Sr2TiNbSe6 (P-3m1)

This crystal was built from Ba2TiNbS6 (P-3m1; itself made from BaTiS3 by substitution) by replacing S by Se, then replacing Ba by Sr.

Method
PBEsol: plane-wave DFT (Quantum ESPRESSO), gave the structure
PET-OMAD-S: machine-learned potential, relaxed for itself
LDA: plane-wave DFT (VASP), relaxed for itself

Computing times, on virtual CPUs of a shared server
Method | k-points | One run
PBEsol (Quantum ESPRESSO) | 5×5×6 | 3.4 min on 8 CPUs
LDA (VASP) | 5×5×6 | not given
r2SCAN (VASP) | 5×5×6 | not given
PET-OMAD-S | n/a | under 1 s on 1 CPU
One run is the wall time to compute the 10-atom cell from scratch, at fixed geometry with those k-points, plus any analysis of its bands, orbitals and charges, which differs between methods.

A machine-learned potential finds that this structure, once disturbed, distorts and gains at least 43 meV per atom. The density of states is a broadened average over interpolated bands, and can be 20% or more from the value at the Fermi level itself.

Properties
Method | Formation energy (eV/atom) | Volume per atom (Å³) | Density of states at E_F (states/eV per atom) | Highest phonon at Γ (cm⁻¹)
PBEsol | −1.314 | 23.96 | 0.16 | n/a
PET-OMAD-S | −1.312 | 24.00 | n/a | 292
LDA | −1.317 | 23.39 | 0.19 | n/a

It has no band gap in PBEsol, and the states at the Fermi level are mainly Se p, Nb d and Ti d. Local-orbital PBE in the program CP2K disagrees on the volume per atom, giving 25.81 Å³.

Stability
At 0 K, local-orbital PBE in the program CP2K finds it unstable against strain.

Structure
The crystal is trigonal (P-3m1). Its primitive cell in extended XYZ format, in Å:
10
Lattice="6.9034 0 0 -3.4517 5.9786 0 0 0 5.8047" pbc="T T T"
Se 5.074 1.056 4.378
Se 1.622 4.922 1.427
Se 0 2.112 1.427
Se 3.452 3.866 4.378
Se -1.622 4.922 1.427
Se 1.829 1.056 4.378
Ti 0 0 0
Nb 0 0 2.902
Sr 0 3.986 4.33
Sr 3.452 1.993 1.475